Relaxed structures from a DFT study of ZnO (P63mc) with Sc on 2.78% of the Zn sites (1.2×10²¹ cm⁻³); periodic array of neutral dopants, at the undoped r2SCAN lattice

They can include metastable forms, forms that only their symmetry keeps from distorting, and reference structures, such as a clean host or a free molecule. Many lattices were held, and may come from another functional.

A doped cell (36 O, 1 Sc and 35 Zn atoms), relaxed in r2SCAN on the undoped crystal's lattice:
72
Lattice="9.7064 0 0 4.8532 8.406 0 0 0 10.4233" pbc="T T T"
Zn 6.444 1.904 0.011
Zn 9.737 1.904 0.014
Zn 4.87 4.625 0.015
Zn 11.309 4.625 0.011
Zn 8.089 4.67 0.005
Zn 6.517 7.48 0.011
Zn 9.66 7.479 0.013
O 3.236 1.869 1.963
O 6.479 1.861 1.979
O 9.7 1.861 1.981
O 4.851 4.679 1.982
O 8.089 4.671 1.976
O 11.327 4.679 1.978
O 6.461 7.47 1.978
O 9.715 7.47 1.981
O 12.942 7.471 1.963
Zn 1.626 0.938 2.607
Zn 4.847 0.938 2.606
Zn 3.235 3.728 2.608
Zn 6.474 3.736 2.61
Zn 9.705 3.737 2.609
Zn 8.087 6.536 2.61
Zn 8.089 0.958 2.656
Zn 4.875 6.526 2.656
Zn 11.302 6.525 2.655
O 1.621 0.934 4.578
O 4.853 0.935 4.579
O 8.09 0.919 4.614
O 3.236 3.734 4.58
O 6.473 3.734 4.581
O 9.708 3.736 4.58
O 4.843 6.544 4.613
O 8.089 6.538 4.581
O 11.337 6.544 4.613
Zn 3.237 1.867 5.209
Zn 6.462 1.871 5.207
Zn 9.718 1.872 5.205
Zn 4.853 4.658 5.205
Zn 8.09 4.669 5.203
Zn 11.327 4.659 5.207
Zn 6.48 7.479 5.207
Zn 9.698 7.479 5.205
Zn 12.943 7.471 5.275
O 3.237 1.867 7.188
O 6.464 1.87 7.188
O 9.717 1.871 7.185
O 4.853 4.659 7.186
O 8.089 4.669 7.181
O 11.326 4.659 7.187
O 6.479 7.477 7.188
O 9.699 7.477 7.186
O 12.942 7.47 7.282
Zn 1.624 0.937 7.811
Zn 4.849 0.936 7.812
Zn 8.091 0.978 7.77
Zn 3.237 3.728 7.81
Zn 6.476 3.738 7.802
Zn 9.702 3.737 7.801
Zn 4.893 6.513 7.773
Zn 8.089 6.531 7.8
Zn 11.284 6.514 7.772
O 1.611 0.93 9.795
O 4.863 0.928 9.795
O 8.091 0.965 9.792
O 3.237 3.744 9.794
O 6.48 3.741 9.783
O 9.699 3.74 9.783
O 4.88 6.521 9.794
O 8.089 6.529 9.782
O 11.297 6.521 9.792
Zn 3.237 1.867 10.412
Sc 12.941 7.472 10.386
